Relaxed structures: Ge5SiN8

A uniaxial stress strained Ge5SiN8 along [001]. Positive strain is tensile. Indices refer to the conventional cell of the ordered crystal (Pm). On the hexagonal axes of the simpler crystal in which Si and Ge aren't told apart, [001] is of the type <11-20>. The atoms and the rest of the lattice relaxed, so that the only stress is the imposed one.

Ge5SiN8 (Pm), -2% uniaxial strain along [001], relaxed in PBE (VASP):
{"group": "Pm", "cell": {"a": 7.889, "b": 3.085, "c": 8.05, "beta": 119.15}, "sites": [["Ge", "1a", 0.174, 0, 0.4153], ["Ge", "1a", 0.2358, 0, 0.83], ["Ge", "1b", 0.4022, 0.5, 0.2329], ["Ge", "1b", 0.7652, 0.5, 0.1642], ["Ge", "1b", 0.8242, 0.5, 0.5909], ["N", "1a", 0.3273, 0, 0.3016], ["N", "1a", 0.3451, 0, 0.6735], ["N", "1a", 0.7017, 0, 0.0161], ["N", "1a", 0.9707, 0, 0.6673], ["N", "1b", 0.0284, 0.5, 0.3379], ["N", "1b", 0.3014, 0.5, 0.9723], ["N", "1b", 0.6625, 0.5, 0.7016], ["N", "1b", 0.6657, 0.5, 0.3296], ["Si", "1a", 0.5958, 0, 0.7668]]}

Ge5SiN8 (Pm), -1% uniaxial strain along [001], relaxed in PBE (VASP):
{"group": "Pm", "cell": {"a": 7.969, "b": 3.082, "c": 8.042, "beta": 119.53}, "sites": [["Ge", "1a", 0.1735, 0, 0.4117], ["Ge", "1a", 0.2367, 0, 0.829], ["Ge", "1b", 0.4045, 0.5, 0.2338], ["Ge", "1b", 0.7642, 0.5, 0.165], ["Ge", "1b", 0.8249, 0.5, 0.5946], ["N", "1a", 0.3278, 0, 0.3007], ["N", "1a", 0.3441, 0, 0.6716], ["N", "1a", 0.6993, 0, 0.0162], ["N", "1a", 0.9713, 0, 0.6712], ["N", "1b", 0.0277, 0.5, 0.3353], ["N", "1b", 0.3048, 0.5, 0.9722], ["N", "1b", 0.661, 0.5, 0.7012], ["N", "1b", 0.6667, 0.5, 0.3316], ["Si", "1a", 0.5935, 0, 0.7659]]}

Ge5SiN8 (Pm), +1% uniaxial strain along [001], relaxed in PBE (VASP):
{"group": "Pm", "cell": {"a": 8.026, "b": 3.075, "c": 8.045, "beta": 119.22}, "sites": [["Ge", "1a", 0.2326, 0, 0.8276], ["Ge", "1a", 0.5889, 0, 0.762], ["Ge", "1b", 0.4043, 0.5, 0.2374], ["Ge", "1b", 0.7753, 0.5, 0.1739], ["Ge", "1b", 0.8269, 0.5, 0.5915], ["N", "1a", 0.3214, 0, 0.3048], ["N", "1a", 0.3257, 0, 0.6575], ["N", "1a", 0.7055, 0, 0.0273], ["N", "1a", 0.9705, 0, 0.6712], ["N", "1b", 0.0422, 0.5, 0.3415], ["N", "1b", 0.3039, 0.5, 0.9735], ["N", "1b", 0.6615, 0.5, 0.6897], ["N", "1b", 0.6667, 0.5, 0.3316], ["Si", "1a", 0.1746, 0, 0.4105]]}

Ge5SiN8 (Pm), +2% uniaxial strain along [001], relaxed in PBE (VASP):
{"group": "Pm", "cell": {"a": 8.02, "b": 3.072, "c": 8.036, "beta": 118.49}, "sites": [["Ge", "1a", 0.2299, 0, 0.828], ["Ge", "1a", 0.5873, 0, 0.7616], ["Ge", "1b", 0.4059, 0.5, 0.2379], ["Ge", "1b", 0.778, 0.5, 0.1734], ["Ge", "1b", 0.8259, 0.5, 0.5898], ["N", "1a", 0.3235, 0, 0.3066], ["N", "1a", 0.3247, 0, 0.6582], ["N", "1a", 0.7082, 0, 0.0266], ["N", "1a", 0.9693, 0, 0.6708], ["N", "1b", 0.0432, 0.5, 0.3426], ["N", "1b", 0.302, 0.5, 0.9741], ["N", "1b", 0.6588, 0.5, 0.6874], ["N", "1b", 0.6677, 0.5, 0.3309], ["Si", "1a", 0.1757, 0, 0.4122]]}

Ge5SiN8 (Pm), +2% uniaxial strain along [001], other dimensions held, relaxed in PBE (VASP):
{"group": "Pm", "cell": {"a": 8.075, "b": 3.078, "c": 8.096, "beta": 118.97}, "sites": [["Ge", "1a", 0.2306, 0, 0.8263], ["Ge", "1a", 0.5885, 0, 0.7631], ["Ge", "1b", 0.4047, 0.5, 0.2364], ["Ge", "1b", 0.7769, 0.5, 0.1749], ["Ge", "1b", 0.8254, 0.5, 0.5907], ["N", "1a", 0.3227, 0, 0.3054], ["N", "1a", 0.3255, 0, 0.6576], ["N", "1a", 0.7064, 0, 0.028], ["N", "1a", 0.9694, 0, 0.67], ["N", "1b", 0.0434, 0.5, 0.3419], ["N", "1b", 0.3022, 0.5, 0.9727], ["N", "1b", 0.6613, 0.5, 0.6904], ["N", "1b", 0.6669, 0.5, 0.3315], ["Si", "1a", 0.1761, 0, 0.4112]]}
